Relaxed structures: Nb4VC5

In Nb4VC5, one C atom in 15 (next to 4 Nb and 2 V) was replaced by B, Si or S. All runs used one cell of 30 atoms, in which the atoms and the lattice relaxed.

Nb4VC5 (C2/m), relaxed in PBEsol:
{"group": "C2/m", "cell": {"a": 10.301, "b": 3.11, "c": 7.611, "beta": 119.47}, "sites": [["C", "2d", 0, 0.5, 0.5], ["C", "4i", 0.095, 0, 0.9035], ["C", "4i", 0.1967, 0.5, 0.2926], ["Nb", "4i", 0.0984, 0, 0.3939], ["Nb", "4i", 0.2029, 0.5, 0.8046], ["V", "2b", 0, 0.5, 0]]}

Nb4VC5 (C2/m), relaxed in HSE06:
{"group": "C2/m", "cell": {"a": 10.318, "b": 3.108, "c": 7.618, "beta": 119.43}, "sites": [["C", "2d", 0, 0.5, 0.5], ["C", "4i", 0.0954, 0, 0.9027], ["C", "4i", 0.1977, 0.5, 0.2945], ["Nb", "4i", 0.0964, 0, 0.3892], ["Nb", "4i", 0.206, 0.5, 0.8065], ["V", "2b", 0, 0.5, 0]]}

Nb4VC5 (C2/m), relaxed in HISS:
{"group": "C2/m", "cell": {"a": 10.299, "b": 3.098, "c": 7.6, "beta": 119.36}, "sites": [["C", "2d", 0, 0.5, 0.5], ["C", "4i", 0.0968, 0, 0.9022], ["C", "4i", 0.1988, 0.5, 0.297], ["Nb", "4i", 0.0949, 0, 0.3849], ["Nb", "4i", 0.2091, 0.5, 0.8063], ["V", "2b", 0, 0.5, 0]]}

B substituting for C (next to 4 Nb and 2 V) in Nb4VC5 (C2/m), 1 in 15, relaxed in r2SCAN:
30
Lattice="-5.2016 -4.7012 -0.0046 -5.2016 4.7012 -0.0046 3.7771 0 -6.6872" pbc="T T T"
B -2.768 1.567 -6.054
C -2.786 -1.571 -6.044
C 2.415 0.004 -6.039
Nb 0.91 -1.566 -5.386
Nb -4.291 -0.001 -5.391
Nb 0.909 1.567 -5.392
C -5.69 -1.57 -4.73
C -0.489 0.003 -4.725
C -5.686 1.567 -4.728
Nb -1.892 -1.57 -4.08
Nb -7.094 0.002 -4.085
Nb -1.888 1.567 -4.02
C -3.32 -3.134 -3.358
C -3.314 -0.001 -3.342
C -3.314 3.135 -3.342
Nb -4.732 -1.558 -2.627
Nb 0.47 -0.009 -2.622
Nb -4.734 1.567 -2.605
C -0.94 -1.566 -1.968
C -6.142 -0.001 -1.973
C -0.939 1.567 -1.958
Nb -7.536 -1.562 -1.305
Nb -2.334 -0.005 -1.3
Nb -7.558 1.567 -1.346
C -3.838 -1.571 -0.655
C -9.039 0.004 -0.66
C -3.836 1.567 -0.653
V -5.215 -3.134 -0.01
V -5.193 -0.029 -0.008
V -5.193 3.163 -0.008

B substituting for C (next to 4 Nb and 2 V) in Nb4VC5 (C2/m), 1 in 15, relaxed in PBEsol:
30
Lattice="-5.1593 -4.6704 -0.0033 -5.1593 4.6704 -0.0033 3.748 0 -6.6379" pbc="T T T"
C -2.754 -1.559 -6.001
C 2.405 0.003 -5.997
B -2.734 1.557 -6.011
Nb 0.913 -1.547 -5.335
Nb -4.247 -0.009 -5.338
Nb 0.924 1.557 -5.346
C -5.644 -1.561 -4.699
C -0.485 0.004 -4.696
C -5.637 1.557 -4.696
Nb -1.874 -1.559 -4.026
Nb -7.033 0.002 -4.029
Nb -1.863 1.557 -3.974
C -3.292 -3.114 -3.333
C -3.287 0.001 -3.319
C -3.287 3.112 -3.319
Nb -4.697 -1.55 -2.624
Nb 0.462 -0.007 -2.621
Nb -4.698 1.557 -2.61
C -0.933 -1.556 -1.945
C -6.093 -0.001 -1.948
C -0.932 1.557 -1.935
Nb -7.494 -1.554 -1.299
Nb -2.335 -0.003 -1.296
Nb -7.518 1.557 -1.339
C -3.812 -1.563 -0.645
C -8.972 0.007 -0.649
C -3.817 1.557 -0.643
V -5.169 -3.114 -0.006
V -5.138 -0.044 -0.016
V -5.138 3.157 -0.016

B substituting for C (next to 4 Nb and 2 V) in Nb4VC5 (C2/m), 1 in 15, relaxed in HSE06:
30
Lattice="-5.168 -4.6677 -0.0056 -5.168 4.6677 -0.0056 3.7513 0 -6.6404" pbc="T T T"
C -2.767 -1.559 -6.002
C 2.401 0.003 -5.996
B -2.743 1.556 -6.016
Nb 0.903 -1.551 -5.351
Nb -4.265 -0.004 -5.356
Nb 0.905 1.556 -5.359
C -5.653 -1.559 -4.699
C -0.485 0.003 -4.693
C -5.646 1.556 -4.695
Nb -1.877 -1.56 -4.052
Nb -7.045 0.004 -4.057
Nb -1.871 1.556 -3.99
C -3.299 -3.112 -3.335
C -3.294 0 -3.32
C -3.294 3.111 -3.32
Nb -4.705 -1.548 -2.608
Nb 0.463 -0.008 -2.603
Nb -4.71 1.556 -2.581
C -0.936 -1.556 -1.955
C -6.104 0 -1.961
C -0.935 1.556 -1.948
Nb -7.481 -1.553 -1.298
Nb -2.313 -0.003 -1.293
Nb -7.516 1.556 -1.338
C -3.816 -1.559 -0.651
C -8.984 0.003 -0.656
C -3.814 1.556 -0.649
V -5.198 -3.112 -0.009
V -5.16 -0.04 -0.013
V -5.16 3.152 -0.013

B substituting for C (next to 4 Nb and 2 V) in Nb4VC5 (C2/m), 1 in 15, relaxed in HISS:
30
Lattice="-5.162 -4.6523 -0.0085 -5.162 4.6523 -0.0085 3.7432 0 -6.6327" pbc="T T T"
V -1.501 -3.102 -6.64
C -2.795 -1.558 -5.992
C 2.367 0.007 -5.983
B -2.752 1.551 -6.01
Nb -4.275 -0.003 -5.357
Nb 0.887 -1.548 -5.348
Nb 0.825 1.551 -5.35
C -5.648 -1.549 -4.678
C -0.486 -0.002 -4.67
C -5.637 1.551 -4.682
Nb -1.873 -1.557 -4.096
Nb -7.035 0.006 -4.105
Nb -1.881 1.551 -3.994
C -3.295 -3.102 -3.336
C -3.291 -0.001 -3.315
C -3.291 3.103 -3.315
Nb -4.697 -1.538 -2.587
Nb 0.465 -0.012 -2.579
Nb -4.707 1.551 -2.534
C -0.94 -1.551 -1.973
C -6.102 0 -1.982
C -0.93 1.551 -1.97
Nb -7.429 -1.553 -1.296
Nb -2.267 0.002 -1.287
Nb -7.489 1.551 -1.341
C -3.805 -1.546 -0.655
C -8.967 -0.004 -0.663
C -3.774 1.551 -0.658
V -5.132 -0.008 -0.018
V -5.132 3.109 -0.018

Si substituting for C (next to 4 Nb and 2 V) in Nb4VC5 (C2/m), 1 in 15, relaxed in r2SCAN (doubtful: the result may have an error that comes from the set-up or the analysis):
30
Lattice="-5.1997 -4.7701 -0.0194 -5.1997 4.7701 -0.0194 3.7569 0 -6.7503" pbc="T T T"
Si -2.44 1.59 -6.207
C -2.816 -1.618 -6.114
C 2.383 0.028 -6.095
Nb 0.925 1.59 -5.463
Nb 0.876 -1.571 -5.4
Nb -4.324 -0.019 -5.42
C -5.712 -1.564 -4.794
C -0.513 -0.026 -4.774
C -5.68 1.59 -4.778
Nb -1.897 -1.607 -4.069
Nb -7.096 0.017 -4.088
Nb -1.899 1.59 -3.813
C -3.344 -3.18 -3.447
C -3.346 0 -3.388
C -3.346 3.18 -3.388
Nb -4.724 -1.592 -2.706
Nb 0.475 0.002 -2.687
Nb -4.738 1.59 -2.599
C -0.95 -1.558 -1.994
C -6.149 -0.032 -2.014
C -0.93 1.59 -1.921
Nb -7.678 1.59 -1.456
Nb -7.568 -1.576 -1.358
Nb -2.369 -0.014 -1.339
C -3.795 -1.656 -0.684
C -8.995 0.065 -0.703
C -3.969 1.59 -0.594
V -5.293 -3.18 -0.127
V -5.18 -0.368 -0.145
V -5.18 3.548 -0.145

Si substituting for C (next to 4 Nb and 2 V) in Nb4VC5 (C2/m), 1 in 15, relaxed in PBEsol (doubtful: the result may have an error that comes from the set-up or the analysis):
30
Lattice="-5.1475 -4.748 -0.0249 -5.1475 4.748 -0.0249 3.7119 0 -6.6883" pbc="T T T"
Si -2.324 1.583 -6.199
C -2.794 -1.618 -6.065
C 2.354 0.035 -6.04
Nb 0.895 -1.563 -5.352
Nb -4.253 -0.02 -5.377
Nb 0.913 1.583 -5.385
C -5.667 -1.555 -4.771
C -5.62 1.583 -4.752
C -0.52 -0.028 -4.746
Nb -7.034 0.012 -4.067
Nb -1.887 -1.594 -4.042
Nb -1.886 1.583 -3.778
C -3.317 -3.165 -3.423
C -3.318 -0.001 -3.362
C -3.318 3.166 -3.362
Nb -4.691 -1.587 -2.696
Nb 0.456 0.005 -2.671
Nb -4.703 1.583 -2.618
C -0.95 -1.547 -1.97
C -6.097 -0.036 -1.995
C -0.932 1.583 -1.897
Nb -7.607 1.583 -1.471
Nb -7.513 -1.57 -1.347
Nb -2.365 -0.013 -1.322
C -3.752 -1.664 -0.684
C -8.9 0.081 -0.709
C -4.049 1.583 -0.538
V -5.227 -3.165 -0.114
V -5.105 -0.388 -0.141
V -5.105 3.553 -0.141

Si substituting for C (next to 4 Nb and 2 V) in Nb4VC5 (C2/m), 1 in 15, relaxed in HSE06 (doubtful: the result may have an error that comes from the set-up or the analysis):
30
Lattice="-5.1474 -4.7497 -0.0259 -5.1474 4.7497 -0.0259 3.7105 0 -6.6985" pbc="T T T"
Si -2.284 1.583 -6.207
C -2.792 -1.616 -6.077
C 2.355 0.033 -6.051
Nb 0.893 -1.569 -5.365
Nb -4.255 -0.014 -5.391
Nb 0.922 1.583 -5.405
C -5.657 -1.546 -4.775
C -0.509 -0.038 -4.749
C -5.615 1.583 -4.749
Nb -1.879 -1.593 -4.023
Nb -7.026 0.01 -4.049
Nb -1.904 1.583 -3.765
C -3.314 -3.166 -3.428
C -3.322 -0.004 -3.377
C -3.322 3.17 -3.377
Nb -4.678 -1.579 -2.708
Nb 0.469 -0.004 -2.682
Nb -4.69 1.583 -2.61
C -0.952 -1.542 -1.971
C -6.099 -0.041 -1.997
C -0.921 1.583 -1.897
Nb -7.617 1.583 -1.458
Nb -7.523 -1.573 -1.361
Nb -2.376 -0.01 -1.335
C -3.758 -1.663 -0.685
C -8.905 0.08 -0.711
C -4.049 1.583 -0.531
V -5.133 -0.407 -0.165
V -5.133 3.573 -0.165
V -5.254 -3.166 -0.143

Si substituting for C (next to 4 Nb and 2 V) in Nb4VC5 (C2/m), 1 in 15, relaxed in HISS (doubtful: the result may have an error that comes from the set-up or the analysis):
30
Lattice="-5.1314 -4.7343 -0.0243 -5.1314 4.7343 -0.0243 3.7009 0 -6.6824" pbc="T T T"
Si -2.251 1.578 -6.185
C -2.784 -1.606 -6.06
C 2.347 0.028 -6.036
Nb 0.887 -1.566 -5.354
Nb -4.244 -0.013 -5.379
Nb 0.919 1.578 -5.398
C -5.634 -1.538 -4.759
C -0.503 -0.04 -4.735
C -5.599 1.578 -4.731
Nb -1.869 -1.585 -4.002
Nb -7 0.007 -4.027
Nb -1.904 1.578 -3.749
C -3.302 -3.156 -3.415
C -3.312 -0.006 -3.372
C -3.312 3.162 -3.372
Nb -4.659 -1.568 -2.702
Nb 0.473 -0.011 -2.677
Nb -4.665 1.578 -2.602
C -0.949 -1.535 -1.965
C -6.081 -0.043 -1.99
C -0.911 1.578 -1.885
Nb -7.508 -1.571 -1.359
Nb -7.587 1.578 -1.445
Nb -2.377 -0.007 -1.335
C -3.747 -1.657 -0.683
C -8.878 0.078 -0.708
C -4.025 1.578 -0.533
V -5.131 -0.413 -0.172
V -5.131 3.569 -0.172
V -5.243 -3.156 -0.14

S substituting for C (next to 4 Nb and 2 V) in Nb4VC5 (C2/m), 1 in 15, relaxed in r2SCAN:
30
Lattice="-5.2534 -4.7365 -0.0072 -5.2534 4.7365 -0.0072 3.8114 0 -6.7351" pbc="T T T"
C -2.825 -1.578 -6.092
C 2.428 -0.001 -6.085
S -2.68 1.579 -6.128
Nb 0.812 -1.535 -5.36
Nb -4.441 -0.044 -5.367
Nb 0.92 1.579 -5.435
C -5.767 -1.59 -4.758
C -0.514 0.011 -4.751
C -5.76 1.579 -4.755
Nb -1.917 -1.577 -4.12
Nb -7.17 -0.002 -4.127
Nb -1.841 1.579 -3.832
C -3.366 -3.158 -3.421
C -3.368 0.004 -3.373
C -3.368 3.154 -3.373
Nb -4.778 -1.565 -2.668
Nb 0.475 -0.014 -2.661
Nb -4.791 1.579 -2.575
C -0.952 -1.581 -1.974
C -6.205 0.002 -1.981
C -0.924 1.579 -1.918
Nb -7.789 1.579 -1.466
Nb -7.584 -1.552 -1.331
Nb -2.33 -0.026 -1.323
C -3.845 -1.616 -0.678
C -9.099 0.037 -0.685
C -3.884 1.579 -0.643
V -5.309 -3.158 -0.103
V -5.138 -0.267 -0.077
V -5.138 3.425 -0.077

S substituting for C (next to 4 Nb and 2 V) in Nb4VC5 (C2/m), 1 in 15, relaxed in PBEsol:
30
Lattice="-5.2062 -4.7033 -0.0057 -5.2062 4.7033 -0.0057 3.779 0 -6.6828" pbc="T T T"
S -2.632 1.568 -6.092
C -2.793 -1.57 -6.043
C 2.413 0.002 -6.037
Nb 0.924 1.568 -5.385
Nb 0.831 -1.521 -5.32
Nb -4.376 -0.047 -5.326
C -5.718 -1.58 -4.728
C -0.512 0.013 -4.722
C -5.705 1.568 -4.72
Nb -1.898 -1.562 -4.063
Nb -7.104 -0.005 -4.069
Nb -1.83 1.568 -3.81
C -3.337 -3.136 -3.398
C -3.337 0.004 -3.345
C -3.337 3.132 -3.345
Nb -4.741 -1.562 -2.653
Nb 0.465 -0.006 -2.648
Nb -4.75 1.568 -2.596
C -0.943 -1.568 -1.953
C -6.15 0.001 -1.959
C -0.919 1.568 -1.893
Nb -7.712 1.568 -1.449
Nb -7.54 -1.549 -1.32
Nb -2.334 -0.019 -1.314
C -3.815 -1.609 -0.669
C -9.022 0.041 -0.674
C -3.867 1.568 -0.633
V -5.245 -3.136 -0.073
V -5.094 -0.255 -0.077
V -5.094 3.391 -0.077

S substituting for C (next to 4 Nb and 2 V) in Nb4VC5 (C2/m), 1 in 15, relaxed in HSE06:
30
Lattice="-5.2214 -4.7043 -0.0078 -5.2214 4.7043 -0.0078 3.7873 0 -6.6861" pbc="T T T"
S -2.639 1.568 -6.086
C -2.807 -1.565 -6.048
C 2.414 -0.003 -6.04
Nb 0.924 1.568 -5.403
Nb 0.806 -1.533 -5.33
Nb -4.415 -0.035 -5.337
C -5.732 -1.58 -4.728
C -0.51 0.012 -4.721
C -5.726 1.568 -4.72
Nb -1.901 -1.568 -4.087
Nb -7.122 0 -4.094
Nb -1.838 1.568 -3.794
C -3.349 -3.136 -3.39
C -3.352 0.004 -3.353
C -3.352 3.132 -3.353
Nb -4.753 -1.556 -2.647
Nb 0.468 -0.012 -2.639
Nb -4.765 1.568 -2.55
C -0.95 -1.571 -1.958
C -6.171 0.003 -1.966
C -0.911 1.568 -1.9
Nb -7.747 1.568 -1.441
Nb -7.532 -1.546 -1.328
Nb -2.311 -0.022 -1.32
C -3.822 -1.607 -0.678
C -9.043 0.039 -0.685
C -3.864 1.568 -0.637
V -5.289 -3.136 -0.119
V -5.111 -0.285 -0.072
V -5.111 3.421 -0.072

S substituting for C (next to 4 Nb and 2 V) in Nb4VC5 (C2/m), 1 in 15, relaxed in HISS:
30
Lattice="-5.2099 -4.6899 -0.0082 -5.2099 4.6899 -0.0082 3.7785 0 -6.6724" pbc="T T T"
S -2.648 1.563 -6.064
C -2.809 -1.554 -6.037
C 2.401 -0.009 -6.028
Nb 0.923 1.563 -5.391
Nb 0.781 -1.526 -5.337
Nb -4.429 -0.037 -5.345
C -5.72 -1.58 -4.707
C -0.51 0.016 -4.699
C -5.718 1.563 -4.712
Nb -1.901 -1.564 -4.103
Nb -7.111 0.001 -4.111
Nb -1.84 1.563 -3.772
C -3.347 -3.127 -3.375
C -3.348 0.005 -3.348
C -3.348 3.122 -3.348
Nb -4.744 -1.532 -2.636
Nb 0.466 -0.031 -2.627
Nb -4.751 1.563 -2.522
C -0.952 -1.568 -1.96
C -6.162 0.005 -1.968
C -0.902 1.563 -1.899
Nb -7.716 1.563 -1.46
Nb -7.504 -1.534 -1.319
Nb -2.294 -0.029 -1.311
C -3.798 -1.606 -0.689
C -9.008 0.043 -0.697
C -3.847 1.563 -0.64
V -5.275 -3.127 -0.13
V -5.089 -0.286 -0.043
V -5.089 3.413 -0.043
